Relaxed structures: Zr3S5Se

In Zr3S5Se, one Se atom in 4 was replaced by Br, Te or I. All runs used one cell of 36 atoms, in which the atoms and the lattice relaxed.

Zr3S5Se (P1), relaxed in r2SCAN+D3(BJ):
36
Lattice="0.0058 7.3832 5.9212 -0.0045 7.3821 -5.9198 -9.5819 -1.8465 -0.0087" pbc="T T T"
Zr -0.009 7.382 -5.904
S -7.461 5.536 -4.473
S -1.065 5.536 -4.459
S -4.265 7.382 -4.492
Se -5.321 1.845 -1.591
Se -5.32 5.537 -1.591
Se -5.32 9.228 -1.59
S -8.531 3.69 -1.422
S -2.115 3.691 -1.423
S -8.531 7.382 -1.421
S -2.115 7.383 -1.422
S -8.531 11.073 -1.421
S -2.115 11.074 -1.422
Zr -6.407 -0.001 0.031
Zr -3.169 1.845 0.021
Zr -6.407 3.691 0.032
Zr -0.004 3.692 0.016
Zr -3.169 5.537 0.021
Zr -6.407 7.382 0.032
Zr -0.004 7.383 0.016
Zr -3.169 9.228 0.021
Zr -6.406 11.073 0.032
Zr -0.004 11.074 0.016
Zr -3.168 12.919 0.022
S -7.456 1.845 1.447
S -4.26 3.691 1.428
S -7.456 5.536 1.447
S -4.26 7.382 1.429
S -7.455 9.228 1.448
S -4.259 11.074 1.429
S -1.061 1.845 1.461
S -1.06 5.537 1.461
S -1.06 9.228 1.462
Se -5.315 5.537 4.33
S -8.526 7.382 4.499
S -2.11 7.383 4.498

Zr3S5Se (P1), relaxed in rVV10:
36
Lattice="0.0065 7.4478 5.9117 -0.0047 7.4464 -5.9099 -9.6645 -1.8629 -0.0095" pbc="T T T"
Zr -0.01 7.446 -5.896
S -4.301 7.446 -4.464
S -7.527 5.584 -4.444
S -1.074 5.585 -4.429
Se -5.366 1.861 -1.62
Se -5.365 5.585 -1.619
Se -5.365 9.308 -1.619
S -8.606 3.722 -1.441
S -2.134 3.723 -1.442
S -8.605 7.446 -1.44
S -2.133 7.447 -1.441
S -8.605 11.169 -1.44
S -2.133 11.17 -1.441
Zr -6.464 0 0.036
Zr -3.194 1.862 0.024
Zr -6.463 3.723 0.037
Zr -0.005 3.723 0.014
Zr -3.194 5.585 0.024
Zr -6.463 7.447 0.037
Zr -0.005 7.447 0.015
Zr -3.193 9.309 0.025
Zr -6.462 11.17 0.038
Zr -0.004 11.17 0.015
Zr -3.193 13.032 0.025
S -4.296 3.723 1.447
S -4.296 7.447 1.447
S -4.295 11.17 1.447
S -7.521 1.861 1.466
S -1.069 1.862 1.481
S -7.521 5.585 1.467
S -1.068 5.585 1.482
S -7.521 9.308 1.467
S -1.068 9.309 1.482
Se -5.36 5.585 4.291
S -8.599 7.447 4.471
S -2.128 7.448 4.469

Zr3S5Se (P1), relaxed in r2SCAN+rVV10:
36
Lattice="0.006 7.3895 5.9371 -0.0046 7.3886 -5.936 -9.5907 -1.8482 -0.009" pbc="T T T"
Zr -0.009 7.388 -5.921
S -7.468 5.541 -4.488
S -1.067 5.541 -4.474
S -4.269 7.388 -4.506
Se -5.326 1.847 -1.593
Se -5.325 5.541 -1.593
Se -5.325 9.236 -1.593
S -8.539 3.694 -1.424
S -2.117 3.694 -1.425
S -8.539 7.388 -1.423
S -2.117 7.389 -1.424
S -8.538 11.083 -1.423
S -2.117 11.083 -1.424
Zr -6.413 0 0.031
Zr -3.172 1.847 0.021
Zr -6.413 3.694 0.031
Zr -0.004 3.694 0.016
Zr -3.172 5.542 0.021
Zr -6.412 7.389 0.032
Zr -0.004 7.389 0.016
Zr -3.172 9.236 0.021
Zr -6.412 11.083 0.032
Zr -0.003 11.083 0.016
Zr -3.171 12.931 0.021
S -7.463 1.847 1.448
S -4.264 3.694 1.43
S -7.462 5.541 1.449
S -4.264 7.389 1.43
S -7.462 9.236 1.449
S -4.263 11.083 1.431
S -1.062 1.847 1.463
S -1.061 5.542 1.463
S -1.061 9.236 1.463
Se -5.32 5.542 4.343
S -8.533 7.388 4.513
S -2.112 7.389 4.512

Br substituting for Se in Zr3S5Se (P1), 1 in 4, relaxed in r2SCAN+D3(BJ):
36
Lattice="0.0085 7.3624 5.9442 -0.0098 7.3649 -5.9474 -9.5581 -1.8401 -0.0148" pbc="T T T"
S -7.457 5.525 -4.503
S -1.071 5.524 -4.478
S -4.265 7.365 -4.517
Se -5.318 1.858 -1.598
Br -5.306 5.526 -1.631
Se -5.32 9.189 -1.599
S -8.517 11.049 -1.454
S -2.121 11.038 -1.451
S -8.483 3.681 -1.431
S -2.12 3.709 -1.431
S -2.106 7.341 -1.417
S -8.488 7.374 -1.44
Zr -6.385 -0.033 0
Zr -3.168 1.838 0.02
Zr -0.006 3.64 -0.026
Zr -9.528 5.551 -0.009
Zr -3.16 9.202 0.022
Zr -6.394 11.072 0
Zr -0.041 11.064 -0.005
Zr -3.164 12.888 0.011
Zr -0.018 14.72 -0.002
Zr -6.443 3.588 0.086
Zr -3.044 5.529 0.102
Zr -6.438 7.468 0.09
S -4.263 3.699 1.417
S -7.416 5.523 1.435
S -4.264 7.347 1.424
S -4.256 11.044 1.422
S -7.453 1.816 1.47
S -1.053 1.843 1.46
S -1.023 5.517 1.491
S -7.455 9.23 1.473
S -1.055 9.207 1.463
Se -5.295 5.519 4.315
S -8.502 7.353 4.48
S -2.113 7.369 4.503

Br substituting for Se in Zr3S5Se (P1), 1 in 4, relaxed in rVV10:
36
Lattice="0.0094 7.4293 5.9372 -0.0093 7.4308 -5.939 -9.644 -1.8576 -0.0151" pbc="T T T"
S -7.526 5.574 -4.473
S -4.302 7.433 -4.488
S -1.079 5.573 -4.448
Br -5.353 5.575 -1.655
Se -5.365 1.871 -1.626
Se -5.367 9.275 -1.627
S -8.56 3.712 -1.451
S -2.138 3.741 -1.451
S -8.566 7.441 -1.46
S -8.592 11.148 -1.47
S -2.14 11.138 -1.469
S -2.124 7.408 -1.436
Zr -6.443 -0.037 0.008
Zr -3.195 1.855 0.024
Zr -0.006 3.668 -0.031
Zr -9.609 5.602 -0.013
Zr -3.184 9.284 0.026
Zr -6.451 11.174 0.009
Zr -0.044 11.166 -0.007
Zr -3.19 13.005 0.019
Zr -0.019 14.852 -0.002
Zr -6.504 3.615 0.09
Zr -3.063 5.579 0.105
Zr -6.497 7.54 0.094
S -4.301 3.733 1.431
S -4.302 7.413 1.44
S -4.292 11.142 1.443
S -7.522 1.831 1.492
S -1.061 1.86 1.481
S -7.484 5.573 1.452
S -1.03 5.567 1.511
S -7.522 9.313 1.494
S -1.062 9.29 1.482
Se -5.342 5.569 4.281
S -8.578 7.417 4.454
S -2.133 7.435 4.479

Br substituting for Se in Zr3S5Se (P1), 1 in 4, relaxed in r2SCAN+rVV10:
36
Lattice="0.0077 7.3681 5.9607 -0.0092 7.3712 -5.9646 -9.5666 -1.8415 -0.0136" pbc="T T T"
S -7.462 5.53 -4.517
S -1.071 5.529 -4.494
S -4.268 7.372 -4.532
Se -5.323 1.859 -1.6
Br -5.311 5.53 -1.632
Se -5.325 9.197 -1.601
S -2.124 11.046 -1.453
S -8.524 11.057 -1.456
S -8.49 3.683 -1.433
S -2.122 3.712 -1.432
S -2.109 7.347 -1.42
S -8.496 7.38 -1.441
Zr -6.391 -0.033 0.001
Zr -3.171 1.84 0.02
Zr -0.006 3.643 -0.026
Zr -9.536 5.555 -0.008
Zr -3.163 9.21 0.022
Zr -6.4 11.081 0
Zr -0.041 11.073 -0.006
Zr -3.167 12.899 0.011
Zr -0.018 14.732 -0.004
Zr -6.448 3.591 0.088
Zr -3.048 5.534 0.101
Zr -6.444 7.473 0.09
S -4.267 3.703 1.42
S -7.423 5.529 1.439
S -4.268 7.353 1.426
S -4.26 11.054 1.425
S -7.46 1.818 1.472
S -1.054 1.845 1.462
S -1.024 5.522 1.492
S -7.461 9.238 1.474
S -1.056 9.214 1.465
Se -5.301 5.524 4.33
S -8.511 7.359 4.496
S -2.117 7.374 4.518

Te substituting for Se in Zr3S5Se (P1), 1 in 4, relaxed in r2SCAN+D3(BJ):
36
Lattice="0.0093 7.4004 5.9816 -0.0077 7.3986 -5.9794 -9.6019 -1.8509 -0.0143" pbc="T T T"
Zr -0.013 7.397 -5.975
S -7.483 5.547 -4.571
S -4.279 7.392 -4.585
S -1.088 5.558 -4.53
Te -5.327 5.55 -1.8
Se -5.333 1.858 -1.591
Se -5.327 9.241 -1.587
S -8.554 3.699 -1.391
S -2.114 3.708 -1.399
S -8.551 7.399 -1.395
S -2.107 7.393 -1.393
S -8.559 11.09 -1.436
S -2.111 11.09 -1.43
Zr -6.421 -0.001 -0.009
Zr -3.169 1.844 0.009
Zr -0.005 3.694 0.029
Zr -0.008 7.404 0.038
Zr -3.17 9.255 0.018
Zr -6.421 11.101 -0.008
Zr -0.007 11.101 0.027
Zr -3.172 12.95 -0.011
Zr -6.436 3.673 0.091
Zr -3.147 5.548 0.096
Zr -6.436 7.425 0.091
S -4.267 3.689 1.443
S -4.268 7.407 1.445
S -4.272 11.106 1.399
S -7.473 1.806 1.457
S -1.068 1.833 1.46
S -1.032 5.545 1.497
S -7.461 5.551 1.468
S -7.482 9.291 1.455
S -1.069 9.261 1.476
Se -5.32 5.549 4.358
S -8.552 7.406 4.545
S -2.108 7.407 4.539

Te substituting for Se in Zr3S5Se (P1), 1 in 4, relaxed in rVV10:
36
Lattice="0.0095 7.4643 5.9731 -0.0077 7.4626 -5.9709 -9.6839 -1.8671 -0.0144" pbc="T T T"
Zr -0.013 7.46 -5.964
S -4.315 7.456 -4.561
S -7.545 5.595 -4.546
S -1.096 5.606 -4.501
Te -5.372 5.598 -1.819
Se -5.378 1.878 -1.621
Se -5.372 9.317 -1.617
S -8.634 11.186 -1.456
S -2.127 11.185 -1.452
S -8.625 3.731 -1.411
S -2.134 3.742 -1.418
S -8.623 7.463 -1.414
S -2.128 7.456 -1.413
Zr -6.477 0.001 -0.01
Zr -3.191 1.859 0.01
Zr -0.006 3.726 0.024
Zr -0.013 7.467 0.031
Zr -3.195 9.337 0.019
Zr -6.477 11.195 -0.01
Zr -0.006 11.196 0.026
Zr -3.196 13.062 -0.012
Zr -6.493 3.706 0.106
Zr -3.173 5.595 0.11
Zr -6.493 7.487 0.106
S -4.308 11.202 1.414
S -7.539 1.819 1.478
S -1.076 1.85 1.481
S -4.302 3.718 1.465
S -7.529 5.599 1.491
S -1.038 5.594 1.518
S -4.303 7.474 1.467
S -1.077 9.34 1.495
S -7.547 9.373 1.477
Se -5.364 5.597 4.318
S -8.627 7.47 4.516
S -2.124 7.471 4.51

Te substituting for Se in Zr3S5Se (P1), 1 in 4, relaxed in r2SCAN+rVV10:
36
Lattice="0.0093 7.4066 6.0007 -0.0078 7.4052 -5.9989 -9.6104 -1.8524 -0.0144" pbc="T T T"
Zr -0.013 7.403 -5.994
S -7.489 5.552 -4.588
S -4.283 7.399 -4.602
S -1.089 5.563 -4.548
Te -5.332 5.555 -1.805
Se -5.338 1.859 -1.594
Se -5.332 9.249 -1.59
S -8.561 3.702 -1.394
S -2.116 3.711 -1.401
S -8.559 7.406 -1.397
S -2.109 7.4 -1.395
S -8.567 11.1 -1.438
S -2.113 11.1 -1.432
Zr -6.427 -0.001 -0.008
Zr -3.172 1.846 0.009
Zr -0.004 3.697 0.029
Zr -0.008 7.41 0.038
Zr -3.174 9.263 0.018
Zr -6.427 11.11 -0.007
Zr -0.007 11.111 0.027
Zr -3.176 12.961 -0.01
Zr -6.441 3.677 0.09
Zr -3.15 5.553 0.095
Zr -6.441 7.431 0.09
S -4.271 3.692 1.444
S -4.272 7.414 1.446
S -4.276 11.116 1.401
S -7.48 1.808 1.459
S -1.069 1.835 1.462
S -7.467 5.556 1.469
S -1.033 5.55 1.499
S -7.488 9.298 1.457
S -1.07 9.268 1.477
Se -5.325 5.554 4.376
S -8.559 7.412 4.563
S -2.11 7.413 4.556

I substituting for Se in Zr3S5Se (P1), 1 in 4, relaxed in r2SCAN+D3(BJ):
36
Lattice="0.0123 7.3794 6.0055 -0.0147 7.3842 -6.0116 -9.5766 -1.8439 -0.0218" pbc="T T T"
S -7.487 5.539 -4.597
S -1.095 5.549 -4.552
S -4.278 7.383 -4.613
I -5.312 5.54 -1.822
Se -5.333 1.857 -1.6
Se -5.329 9.218 -1.601
S -8.543 11.07 -1.468
S -2.117 11.058 -1.459
S -8.511 3.686 -1.403
S -2.107 3.721 -1.411
S -8.514 7.396 -1.419
S -2.089 7.357 -1.395
Zr -6.402 -0.035 -0.026
Zr -3.17 1.842 0.007
Zr -0.004 3.645 0.003
Zr -9.544 5.568 0.017
Zr -3.161 9.227 0.014
Zr -6.413 11.101 -0.028
Zr -0.043 11.094 0.009
Zr -3.172 12.918 -0.024
Zr -6.461 3.583 0.114
Zr -3.036 5.543 0.138
Zr -6.457 7.502 0.115
S -4.268 3.701 1.42
S -7.417 5.541 1.447
S -4.27 7.373 1.428
S -4.266 11.075 1.392
S -7.463 1.79 1.481
S -1.065 1.831 1.462
S -1.008 5.528 1.523
S -1.066 9.239 1.477
S -7.477 9.283 1.477
Se -5.304 5.531 4.352
S -8.525 7.379 4.535
S -2.114 7.391 4.545
Zr -0.011 7.37 5.992

I substituting for Se in Zr3S5Se (P1), 1 in 4, relaxed in rVV10:
36
Lattice="0.0145 7.4458 5.9951 -0.0153 7.4506 -6.0012 -9.6624 -1.8615 -0.0238" pbc="T T T"
S -7.557 5.589 -4.57
S -4.316 7.451 -4.587
S -1.106 5.599 -4.52
I -5.359 5.589 -1.837
Se -5.38 1.873 -1.631
Se -5.376 9.301 -1.631
S -8.619 11.168 -1.488
S -2.134 11.157 -1.48
S -8.585 3.717 -1.423
S -2.126 3.755 -1.431
S -2.107 7.422 -1.414
S -8.59 7.463 -1.439
Zr -6.459 -0.038 -0.026
Zr -3.196 1.859 0.008
Zr -0.004 3.673 -0.003
Zr -9.628 5.619 0.009
Zr -3.185 9.309 0.014
Zr -6.47 11.201 -0.027
Zr -0.046 11.195 0.007
Zr -3.196 13.035 -0.022
Zr -6.522 3.61 0.123
Zr -3.055 5.593 0.147
Zr -6.517 7.573 0.123
S -4.305 3.733 1.437
S -4.307 7.44 1.446
S -4.302 11.172 1.406
S -7.533 1.802 1.501
S -1.073 1.848 1.482
S -7.486 5.591 1.466
S -1.013 5.578 1.544
S -1.073 9.322 1.496
S -7.545 9.369 1.498
Se -5.348 5.58 4.31
S -8.599 7.443 4.502
S -2.131 7.457 4.515
Zr -0.011 7.436 5.98

I substituting for Se in Zr3S5Se (P1), 1 in 4, relaxed in r2SCAN+rVV10:
36
Lattice="0.0126 7.3851 6.0232 -0.0144 7.3898 -6.0292 -9.5856 -1.8457 -0.0218" pbc="T T T"
S -7.493 5.544 -4.612
S -1.096 5.553 -4.568
S -4.282 7.388 -4.628
I -5.317 5.544 -1.825
Se -5.337 1.858 -1.603
Se -5.334 9.225 -1.603
S -8.55 11.077 -1.47
S -2.119 11.066 -1.46
S -8.518 3.688 -1.406
S -2.11 3.724 -1.413
S -8.521 7.401 -1.421
S -2.092 7.363 -1.397
Zr -6.407 -0.035 -0.025
Zr -3.172 1.844 0.007
Zr -0.003 3.648 0.003
Zr -9.554 5.571 0.016
Zr -3.164 9.233 0.014
Zr -6.418 11.109 -0.027
Zr -0.043 11.103 0.008
Zr -3.174 12.929 -0.023
Zr -6.466 3.586 0.114
Zr -3.04 5.547 0.137
Zr -6.463 7.506 0.114
S -4.271 3.704 1.423
S -7.424 5.545 1.45
S -4.274 7.378 1.43
S -4.27 11.084 1.395
S -7.47 1.792 1.483
S -1.066 1.833 1.465
S -1.01 5.533 1.524
S -1.066 9.246 1.478
S -7.483 9.29 1.478
Se -5.309 5.536 4.369
S -8.532 7.385 4.552
S -2.116 7.396 4.561
Zr -0.01 7.376 6.01
